Relaxed structures: CrTe

In CrTe, every Cr atom was replaced by Mn or Cd. Each began in the structure of CrTe, and the atoms and the lattice relaxed within its symmetry.

CrTe (Fm-3m), spin-polarized, relaxed in PBEsol (Quantum ESPRESSO):
{"group": "Fm-3m", "cell": {"a": 5.625}, "sites": [["Cr", "4a", 0, 0, 0], ["Te", "4b", 0, 0, 0.5]]}

CrTe (Fm-3m), spin-polarized, relaxed in r2SCAN (VASP):
{"group": "Fm-3m", "cell": {"a": 5.734}, "sites": [["Cr", "4a", 0, 0, 0], ["Te", "4b", 0, 0, 0.5]]}

MnTe (Fm-3m), held on the lattice of CrTe, spin-polarized, relaxed in PBE (VASP):
{"group": "Fm-3m", "cell": {"a": 5.721}, "sites": [["Mn", "4a", 0, 0, 0], ["Te", "4b", 0, 0, 0.5]]}

MnTe (Fm-3m), held on the lattice of CrTe, spin-polarized, relaxed in PBEsol (Quantum ESPRESSO):
{"group": "Fm-3m", "cell": {"a": 5.625}, "sites": [["Mn", "4a", 0, 0, 0], ["Te", "4b", 0, 0, 0.5]]}
